Computed properties of MgCu3S2Se2 (P3m1)

MgCu3S2Se2 was derived from MgZn3S2Se2 (P3m1; itself made from ZnS by substitution) by replacing Zn by Cu.

Structure relaxed by PBE in the program VASP. Relaxed separately: the machine-learned potential PET-OMAD-S.

Computing times, on virtual CPUs of a shared server
Method | k-points | One run
PBE (VASP) | 11×11×3 | not given
SCAN (GPAW) | 11×11×3 | 3.4 min on 6 CPUs
PET-OMAD-S | n/a | under 1 s on 1 CPU
One run is the wall time to compute the 8-atom cell from scratch, at fixed geometry with those k-points, plus any analysis of its bands, orbitals and charges, which differs between methods.

The density of states is a broadened average over interpolated bands, and can be 20% or more from the value at the Fermi level itself. The formation energy's elemental references include the S8 molecule.

Trigonal, P3m1 (No. 156), with a = 3.833 Å, c = 12.971 Å
Mg 1a (0, 0, 0.2456)
S 1c (2/3, 1/3, 0.5750), 1b (1/3, 2/3, 0.8018)
Cu 1c (2/3, 1/3, 0.7504), 1b (1/3, 2/3, 0.5221), 1b (1/3, 2/3, 0.9746)
Se 1a (0, 0, 0.0449), 1b (1/3, 2/3, 0.3357)

Property | PBE | PET-OMAD-S
Formation energy (eV/atom) | −0.354 | −0.358
Volume per atom (Å³) | 20.63 | 19.55
Density of states at E_F (states/eV per atom) | 0.80 | n/a

It has no band gap in PBE, and the states at the Fermi level are mainly Cu d and S p.

At 0 K, PET-OMAD-S finds it unstable, with imaginary vibration at the zone centre (down to 36i cm⁻¹).